Relaxed structures: WS2

In WS2, every S atom was replaced by Se or Te. Each began in the structure of WS2, and the atoms and the lattice relaxed within its symmetry.

WSe2 (P63/mmc), held on the lattice of WS2, relaxed in rev-vdW-DF2 (VASP):
{"group": "P6_3/mmc", "cell": {"a": 3.17, "c": 12.398}, "sites": [["Se", "4f", "1/3", "2/3", 0.6112], ["W", "2c", "1/3", "2/3", 0.25]]}
